Relaxed structures: InGaSe2

In InGaSe2, one Se atom in 24 (site 2 of 4) was replaced by S, Cl or Br. All runs used one cell of 48 atoms, in which the atoms and the lattice relaxed.

InGaSe2 (P-6m2), relaxed in r2SCAN+D3(BJ) (our DFT code):
{"group": "P-6m2", "cell": {"a": 3.883, "c": 33.016}, "sites": [["Ga", "2g", 0, 0, 0.0369], ["Ga", "2i", "2/3", "1/3", 0.2864], ["In", "2g", 0, 0, 0.4579], ["In", "2i", "2/3", "1/3", 0.2073], ["Se", "2h", "1/3", "2/3", 0.1668], ["Se", "2h", "1/3", "2/3", 0.3199], ["Se", "2i", "2/3", "1/3", 0.07], ["Se", "2i", "2/3", "1/3", 0.4173]]}

InGaSe2 (P-6m2), relaxed in rVV10 (our DFT code):
{"group": "P-6m2", "cell": {"a": 3.988, "c": 32.611}, "sites": [["Ga", "2g", 0, 0, 0.0382], ["Ga", "2i", "2/3", "1/3", 0.2877], ["In", "2g", 0, 0, 0.4566], ["In", "2i", "2/3", "1/3", 0.206], ["Se", "2h", "1/3", "2/3", 0.1646], ["Se", "2h", "1/3", "2/3", 0.322], ["Se", "2i", "2/3", "1/3", 0.0722], ["Se", "2i", "2/3", "1/3", 0.4152]]}

InGaSe2 (P-6m2), relaxed in vdW-DF2 (VASP):
{"group": "P-6m2", "cell": {"a": 4.113, "c": 33.724}, "sites": [["Ga", "2g", 0, 0, 0.0378], ["Ga", "2i", "2/3", "1/3", 0.2873], ["In", "2g", 0, 0, 0.457], ["In", "2i", "2/3", "1/3", 0.2063], ["Se", "2h", "1/3", "2/3", 0.1666], ["Se", "2h", "1/3", "2/3", 0.3205], ["Se", "2i", "2/3", "1/3", 0.0707], ["Se", "2i", "2/3", "1/3", 0.4172]]}

InGaSe2 (P-6m2), relaxed in r2SCAN+D4 (our DFT code):
{"group": "P-6m2", "cell": {"a": 3.887, "c": 33.192}, "sites": [["Ga", "2g", 0, 0, 0.0367], ["Ga", "2h", "1/3", "2/3", 0.2862], ["In", "2g", 0, 0, 0.4581], ["In", "2h", "1/3", "2/3", 0.2074], ["Se", "2h", "1/3", "2/3", 0.0696], ["Se", "2h", "1/3", "2/3", 0.4177], ["Se", "2i", "2/3", "1/3", 0.1671], ["Se", "2i", "2/3", "1/3", 0.3194]]}

InGaSe2 (P-6m2), relaxed in HSE06+D3(BJ) (our DFT code):
{"group": "P-6m2", "cell": {"a": 3.848, "c": 32.114}, "sites": [["Ga", "2g", 0, 0, 0.0379], ["Ga", "2i", "2/3", "1/3", 0.2876], ["In", "2g", 0, 0, 0.4571], ["In", "2i", "2/3", "1/3", 0.2066], ["Se", "2h", "1/3", "2/3", 0.165], ["Se", "2h", "1/3", "2/3", 0.3221], ["Se", "2i", "2/3", "1/3", 0.0721], ["Se", "2i", "2/3", "1/3", 0.4154]]}

S substituting for Se (site 2 of 4) in InGaSe2 (P-6m2), 1 in 24, relaxed in r2SCAN+D3(BJ) (our DFT code):
{"group": "P31m", "cell": {"a": 6.712, "c": 32.984}, "sites": [["Ga", "1a", 0, 0, 0.2857], ["Ga", "1a", 0, 0, 0.7141], ["Ga", "2b", "1/3", "2/3", 0.2855], ["Ga", "2b", "1/3", "2/3", 0.714], ["Ga", "3c", 0, 0.6688, 0.9641], ["Ga", "3c", 0, 0.6746, 0.038], ["In", "1a", 0, 0, 0.2066], ["In", "1a", 0, 0, 0.7932], ["In", "2b", "1/3", "2/3", 0.2063], ["In", "2b", "1/3", "2/3", 0.7932], ["In", "3c", 0, 0.6666, 0.4576], ["In", "3c", 0, "2/3", 0.5419], ["S", "1a", 0, 0, 0.0672], ["Se", "1a", 0, 0, 0.4169], ["Se", "1a", 0, 0, 0.5827], ["Se", "1a", 0, 0, 0.9301], ["Se", "2b", "1/3", "2/3", 0.0707], ["Se", "2b", "1/3", "2/3", 0.4168], ["Se", "2b", "1/3", "2/3", 0.5827], ["Se", "2b", "1/3", "2/3", 0.9313], ["Se", "3c", 0, 0.3327, 0.1658], ["Se", "3c", 0, 0.3333, 0.6804], ["Se", "3c", 0, 0.3335, 0.8339], ["Se", "3c", 0, 0.3336, 0.3192]]}

S substituting for Se (site 2 of 4) in InGaSe2 (P-6m2), 1 in 24, relaxed in rVV10 (our DFT code):
{"group": "P31m", "cell": {"a": 6.892, "c": 32.587}, "sites": [["Ga", "1a", 0, 0, 0.287], ["Ga", "1a", 0, 0, 0.7127], ["Ga", "2b", "1/3", "2/3", 0.2869], ["Ga", "2b", "1/3", "2/3", 0.7126], ["Ga", "3c", 0, 0.6688, 0.9628], ["Ga", "3c", 0, 0.675, 0.0392], ["In", "1a", 0, 0, 0.2053], ["In", "1a", 0, 0, 0.7945], ["In", "2b", "1/3", "2/3", 0.2051], ["In", "2b", "1/3", "2/3", 0.7944], ["In", "3c", 0, 0.6667, 0.4564], ["In", "3c", 0, 0.6667, 0.5433], ["S", "1a", 0, 0, 0.0689], ["Se", "1a", 0, 0, 0.4148], ["Se", "1a", 0, 0, 0.5849], ["Se", "1a", 0, 0, 0.9278], ["Se", "2b", "1/3", "2/3", 0.0728], ["Se", "2b", "1/3", "2/3", 0.4148], ["Se", "2b", "1/3", "2/3", 0.5849], ["Se", "2b", "1/3", "2/3", 0.9291], ["Se", "3c", 0, 0.3329, 0.1637], ["Se", "3c", 0, 0.3333, 0.6781], ["Se", "3c", 0, 0.3335, 0.836], ["Se", "3c", 0, 0.3335, 0.3214]]}

S substituting for Se (site 2 of 4) in InGaSe2 (P-6m2), 1 in 24, relaxed in vdW-DF2 (VASP):
{"group": "P31m", "cell": {"a": 7.109, "c": 33.692}, "sites": [["Ga", "1a", 0, 0, 0.2867], ["Ga", "1a", 0, 0, 0.713], ["Ga", "2b", "1/3", "2/3", 0.2867], ["Ga", "2b", "1/3", "2/3", 0.713], ["Ga", "3c", 0, 0.6687, 0.9629], ["Ga", "3c", 0, 0.6748, 0.0387], ["In", "1a", 0, 0, 0.2056], ["In", "1a", 0, 0, 0.794], ["In", "2b", "1/3", "2/3", 0.2056], ["In", "2b", "1/3", "2/3", 0.794], ["In", "3c", 0, 0.6667, 0.543], ["In", "3c", 0, 0.6667, 0.457], ["S", "1a", 0, 0, 0.067], ["Se", "1a", 0, 0, 0.417], ["Se", "1a", 0, 0, 0.583], ["Se", "1a", 0, 0, 0.9291], ["Se", "2b", "1/3", "2/3", 0.0713], ["Se", "2b", "1/3", "2/3", 0.417], ["Se", "2b", "1/3", "2/3", 0.583], ["Se", "2b", "1/3", "2/3", 0.9303], ["Se", "3c", 0, 0.3331, 0.1658], ["Se", "3c", 0, 0.3333, 0.6796], ["Se", "3c", 0, 0.3334, 0.8338], ["Se", "3c", 0, 0.3334, 0.3201]]}

S substituting for Se (site 2 of 4) in InGaSe2 (P-6m2), 1 in 24, relaxed in r2SCAN+D4 (our DFT code):
{"group": "P31m", "cell": {"a": 6.719, "c": 33.154}, "sites": [["Ga", "1a", 0, 0, 0.2855], ["Ga", "1a", 0, 0, 0.7143], ["Ga", "2b", "1/3", "2/3", 0.2854], ["Ga", "2b", "1/3", "2/3", 0.7142], ["Ga", "3c", 0, 0.6688, 0.9642], ["Ga", "3c", 0, 0.6745, 0.0377], ["In", "1a", 0, 0, 0.2067], ["In", "1a", 0, 0, 0.7931], ["In", "2b", "1/3", "2/3", 0.2065], ["In", "2b", "1/3", "2/3", 0.7931], ["In", "3c", 0, 0.6667, 0.4579], ["In", "3c", 0, 0.6667, 0.5417], ["S", "1a", 0, 0, 0.0667], ["Se", "1a", 0, 0, 0.4173], ["Se", "1a", 0, 0, 0.5823], ["Se", "1a", 0, 0, 0.9304], ["Se", "2b", "1/3", "2/3", 0.0703], ["Se", "2b", "1/3", "2/3", 0.4173], ["Se", "2b", "1/3", "2/3", 0.5823], ["Se", "2b", "1/3", "2/3", 0.9315], ["Se", "3c", 0, 0.3328, 0.1662], ["Se", "3c", 0, 0.3333, 0.6808], ["Se", "3c", 0, 0.3335, 0.8335], ["Se", "3c", 0, 0.3335, 0.3188]]}

S substituting for Se (site 2 of 4) in InGaSe2 (P-6m2), 1 in 24, relaxed in HSE06+D3(BJ) (our DFT code):
{"group": "P31m", "cell": {"a": 6.652, "c": 32.106}, "sites": [["Ga", "1a", 0, 0, 0.2871], ["Ga", "1a", 0, 0, 0.7128], ["Ga", "2b", "1/3", "2/3", 0.2869], ["Ga", "2b", "1/3", "2/3", 0.7127], ["Ga", "3c", 0, 0.669, 0.963], ["Ga", "3c", 0, 0.6749, 0.0389], ["In", "1a", 0, 0, 0.2062], ["In", "1a", 0, 0, 0.7938], ["In", "2b", "1/3", "2/3", 0.2059], ["In", "2b", "1/3", "2/3", 0.7937], ["In", "3c", 0, 0.6667, 0.4569], ["In", "3c", 0, 0.6667, 0.5427], ["S", "1a", 0, 0, 0.0691], ["Se", "1a", 0, 0, 0.4151], ["Se", "1a", 0, 0, 0.5845], ["Se", "1a", 0, 0, 0.9278], ["Se", "2b", "1/3", "2/3", 0.0725], ["Se", "2b", "1/3", "2/3", 0.4151], ["Se", "2b", "1/3", "2/3", 0.5845], ["Se", "2b", "1/3", "2/3", 0.9292], ["Se", "3c", 0, 0.3324, 0.1642], ["Se", "3c", 0, 0.3333, 0.6781], ["Se", "3c", 0, 0.3336, 0.8355], ["Se", "3c", 0, 0.3337, 0.3216]]}

Cl substituting for Se (site 2 of 4) in InGaSe2 (P-6m2), 1 in 24, relaxed in r2SCAN+D3(BJ) (our DFT code):
{"group": "P31m", "cell": {"a": 6.756, "c": 32.878}, "sites": [["Cl", "1a", 0, 0, 0.0626], ["Ga", "1a", 0, 0, 0.2873], ["Ga", "1a", 0, 0, 0.7131], ["Ga", "2b", "1/3", "2/3", 0.2869], ["Ga", "2b", "1/3", "2/3", 0.7132], ["Ga", "3c", 0, 0.6382, 0.0365], ["Ga", "3c", 0, 0.6627, 0.9626], ["In", "1a", 0, 0, 0.2079], ["In", "1a", 0, 0, 0.7926], ["In", "2b", "1/3", "2/3", 0.2073], ["In", "2b", "1/3", "2/3", 0.7927], ["In", "3c", 0, 0.6666, 0.4578], ["In", "3c", 0, 0.6666, 0.5424], ["Se", "1a", 0, 0, 0.4173], ["Se", "1a", 0, 0, 0.5829], ["Se", "1a", 0, 0, 0.932], ["Se", "2b", "1/3", "2/3", 0.0728], ["Se", "2b", "1/3", "2/3", 0.4172], ["Se", "2b", "1/3", "2/3", 0.5829], ["Se", "2b", "1/3", "2/3", 0.9297], ["Se", "3c", 0, 0.332, 0.1667], ["Se", "3c", 0, 0.333, 0.8334], ["Se", "3c", 0, 0.3334, 0.6801], ["Se", "3c", 0, 0.3338, 0.32]]}

Cl substituting for Se (site 2 of 4) in InGaSe2 (P-6m2), 1 in 24, relaxed in rVV10 (our DFT code):
{"group": "P31m", "cell": {"a": 6.922, "c": 32.676}, "sites": [["Cl", "1a", 0, 0, 0.0638], ["Ga", "1a", 0, 0, 0.2884], ["Ga", "1a", 0, 0, 0.7121], ["Ga", "2b", "1/3", "2/3", 0.2879], ["Ga", "2b", "1/3", "2/3", 0.7123], ["Ga", "3c", 0, 0.6395, 0.0376], ["Ga", "3c", 0, 0.6634, 0.9612], ["In", "1a", 0, 0, 0.2069], ["In", "1a", 0, 0, 0.7937], ["In", "2b", "1/3", "2/3", 0.2063], ["In", "2b", "1/3", "2/3", 0.7939], ["In", "3c", 0, 0.6667, 0.4568], ["In", "3c", 0, 0.6667, 0.5434], ["Se", "1a", 0, 0, 0.4155], ["Se", "1a", 0, 0, 0.5847], ["Se", "1a", 0, 0, 0.9297], ["Se", "2b", "1/3", "2/3", 0.0752], ["Se", "2b", "1/3", "2/3", 0.4155], ["Se", "2b", "1/3", "2/3", 0.5847], ["Se", "2b", "1/3", "2/3", 0.9275], ["Se", "3c", 0, 0.3316, 0.1648], ["Se", "3c", 0, 0.3329, 0.8355], ["Se", "3c", 0, 0.3336, 0.6783], ["Se", "3c", 0, 0.334, 0.3219]]}

Cl substituting for Se (site 2 of 4) in InGaSe2 (P-6m2), 1 in 24, relaxed in vdW-DF2 (VASP):
{"group": "P31m", "cell": {"a": 7.15, "c": 33.817}, "sites": [["Cl", "1a", 0, 0, 0.0625], ["Ga", "1a", 0, 0, 0.288], ["Ga", "1a", 0, 0, 0.7125], ["Ga", "2b", "1/3", "2/3", 0.2877], ["Ga", "2b", "1/3", "2/3", 0.7125], ["Ga", "3c", 0, 0.6389, 0.0375], ["Ga", "3c", 0, 0.6634, 0.9611], ["In", "1a", 0, 0, 0.2072], ["In", "1a", 0, 0, 0.7934], ["In", "2b", "1/3", "2/3", 0.2068], ["In", "2b", "1/3", "2/3", 0.7934], ["In", "3c", 0, 0.6668, 0.5429], ["In", "3c", 0, 0.6668, 0.457], ["Se", "1a", 0, 0, 0.4175], ["Se", "1a", 0, 0, 0.5825], ["Se", "1a", 0, 0, 0.9317], ["Se", "2b", "1/3", "2/3", 0.0746], ["Se", "2b", "1/3", "2/3", 0.4176], ["Se", "2b", "1/3", "2/3", 0.5824], ["Se", "2b", "1/3", "2/3", 0.9287], ["Se", "3c", 0, 0.332, 0.1671], ["Se", "3c", 0, 0.3331, 0.8332], ["Se", "3c", 0, 0.3337, 0.6797], ["Se", "3c", 0, 0.3338, 0.3205]]}

Cl substituting for Se (site 2 of 4) in InGaSe2 (P-6m2), 1 in 24, relaxed in r2SCAN+D4 (our DFT code):
{"group": "P31m", "cell": {"a": 6.763, "c": 33.038}, "sites": [["Cl", "1a", 0, 0, 0.0623], ["Ga", "1a", 0, 0, 0.287], ["Ga", "1a", 0, 0, 0.7134], ["Ga", "2b", "1/3", "2/3", 0.2866], ["Ga", "2b", "1/3", "2/3", 0.7135], ["Ga", "3c", 0, 0.6379, 0.0364], ["Ga", "3c", 0, 0.6626, 0.9628], ["In", "1a", 0, 0, 0.2078], ["In", "1a", 0, 0, 0.7926], ["In", "2b", "1/3", "2/3", 0.2073], ["In", "2b", "1/3", "2/3", 0.7927], ["In", "3c", 0, 0.6667, 0.4579], ["In", "3c", 0, 0.6667, 0.5422], ["Se", "1a", 0, 0, 0.4176], ["Se", "1a", 0, 0, 0.5825], ["Se", "1a", 0, 0, 0.9324], ["Se", "2b", "1/3", "2/3", 0.0725], ["Se", "2b", "1/3", "2/3", 0.4176], ["Se", "2b", "1/3", "2/3", 0.5825], ["Se", "2b", "1/3", "2/3", 0.9301], ["Se", "3c", 0, 0.3322, 0.1669], ["Se", "3c", 0, 0.333, 0.8332], ["Se", "3c", 0, 0.3334, 0.6806], ["Se", "3c", 0, 0.3337, 0.3195]]}

Br substituting for Se (site 2 of 4) in InGaSe2 (P-6m2), 1 in 24, relaxed in r2SCAN+D3(BJ) (our DFT code) (doubtful):
{"group": "P31m", "cell": {"a": 6.768, "c": 32.893}, "sites": [["Br", "1a", 0, 0, 0.0656], ["Ga", "1a", 0, 0, 0.2878], ["Ga", "1a", 0, 0, 0.7128], ["Ga", "2b", "1/3", "2/3", 0.2875], ["Ga", "2b", "1/3", "2/3", 0.7129], ["Ga", "3c", 0, 0.6294, 0.0355], ["Ga", "3c", 0, 0.6609, 0.9618], ["In", "1a", 0, 0, 0.2083], ["In", "1a", 0, 0, 0.7923], ["In", "2b", "1/3", "2/3", 0.208], ["In", "2b", "1/3", "2/3", 0.7925], ["In", "3c", 0, 0.6666, 0.4579], ["In", "3c", 0, 0.6666, 0.5425], ["Se", "1a", 0, 0, 0.4175], ["Se", "1a", 0, 0, 0.5829], ["Se", "1a", 0, 0, 0.9322], ["Se", "2b", "1/3", "2/3", 0.0724], ["Se", "2b", "1/3", "2/3", 0.4175], ["Se", "2b", "1/3", "2/3", 0.5829], ["Se", "2b", "1/3", "2/3", 0.9289], ["Se", "3c", 0, 0.3326, 0.1674], ["Se", "3c", 0, 0.3329, 0.833], ["Se", "3c", 0, 0.3334, 0.68], ["Se", "3c", 0, 0.3336, 0.3203]]}

Br substituting for Se (site 2 of 4) in InGaSe2 (P-6m2), 1 in 24, relaxed in rVV10 (our DFT code):
{"group": "P31m", "cell": {"a": 6.933, "c": 32.694}, "sites": [["Br", "1a", 0, 0, 0.0669], ["Ga", "1a", 0, 0, 0.2889], ["Ga", "1a", 0, 0, 0.7118], ["Ga", "2b", "1/3", "2/3", 0.2886], ["Ga", "2b", "1/3", "2/3", 0.712], ["Ga", "3c", 0, 0.6303, 0.0365], ["Ga", "3c", 0, 0.6611, 0.9604], ["In", "1a", 0, 0, 0.2073], ["In", "1a", 0, 0, 0.7933], ["In", "2b", "1/3", "2/3", 0.207], ["In", "2b", "1/3", "2/3", 0.7936], ["In", "3c", 0, 0.6667, 0.457], ["In", "3c", 0, 0.6667, 0.5436], ["Se", "1a", 0, 0, 0.4158], ["Se", "1a", 0, 0, 0.5848], ["Se", "1a", 0, 0, 0.93], ["Se", "2b", "1/3", "2/3", 0.0748], ["Se", "2b", "1/3", "2/3", 0.4158], ["Se", "2b", "1/3", "2/3", 0.5848], ["Se", "2b", "1/3", "2/3", 0.9265], ["Se", "3c", 0, 0.3324, 0.1655], ["Se", "3c", 0, 0.3327, 0.835], ["Se", "3c", 0, 0.3338, 0.6781], ["Se", "3c", 0, 0.3338, 0.3224]]}

Br substituting for Se (site 2 of 4) in InGaSe2 (P-6m2), 1 in 24, relaxed in vdW-DF2 (VASP):
{"group": "P31m", "cell": {"a": 7.161, "c": 33.863}, "sites": [["Br", "1a", 0, 0, 0.0661], ["Ga", "1a", 0, 0, 0.2884], ["Ga", "1a", 0, 0, 0.7123], ["Ga", "2b", "1/3", "2/3", 0.2883], ["Ga", "2b", "1/3", "2/3", 0.7124], ["Ga", "3c", 0, 0.6311, 0.0362], ["Ga", "3c", 0, 0.6615, 0.96], ["In", "1a", 0, 0, 0.2077], ["In", "1a", 0, 0, 0.7931], ["In", "2b", "1/3", "2/3", 0.2075], ["In", "2b", "1/3", "2/3", 0.7932], ["In", "3c", 0, 0.6667, 0.5432], ["In", "3c", 0, 0.6667, 0.4574], ["Se", "1a", 0, 0, 0.418], ["Se", "1a", 0, 0, 0.5826], ["Se", "1a", 0, 0, 0.9316], ["Se", "2b", "1/3", "2/3", 0.0739], ["Se", "2b", "1/3", "2/3", 0.418], ["Se", "2b", "1/3", "2/3", 0.5826], ["Se", "2b", "1/3", "2/3", 0.9274], ["Se", "3c", 0, 0.3326, 0.1678], ["Se", "3c", 0, 0.333, 0.8328], ["Se", "3c", 0, 0.3337, 0.3209], ["Se", "3c", 0, 0.3337, 0.6797]]}

Br substituting for Se (site 2 of 4) in InGaSe2 (P-6m2), 1 in 24, relaxed in r2SCAN+D4 (our DFT code):
{"group": "P31m", "cell": {"a": 6.776, "c": 33.053}, "sites": [["Br", "1a", 0, 0, 0.0653], ["Ga", "1a", 0, 0, 0.2874], ["Ga", "1a", 0, 0, 0.7132], ["Ga", "2b", "1/3", "2/3", 0.2872], ["Ga", "2b", "1/3", "2/3", 0.7133], ["Ga", "3c", 0, 0.6293, 0.0354], ["Ga", "3c", 0, 0.6609, 0.962], ["In", "1a", 0, 0, 0.2082], ["In", "1a", 0, 0, 0.7924], ["In", "2b", "1/3", "2/3", 0.208], ["In", "2b", "1/3", "2/3", 0.7925], ["In", "3c", 0, 0.6667, 0.458], ["In", "3c", 0, 0.6667, 0.5423], ["Se", "1a", 0, 0, 0.4179], ["Se", "1a", 0, 0, 0.5825], ["Se", "1a", 0, 0, 0.9325], ["Se", "2b", "1/3", "2/3", 0.0721], ["Se", "2b", "1/3", "2/3", 0.4179], ["Se", "2b", "1/3", "2/3", 0.5825], ["Se", "2b", "1/3", "2/3", 0.9292], ["Se", "3c", 0, 0.3326, 0.1676], ["Se", "3c", 0, 0.333, 0.8328], ["Se", "3c", 0, 0.3334, 0.6805], ["Se", "3c", 0, 0.3336, 0.3198]]}
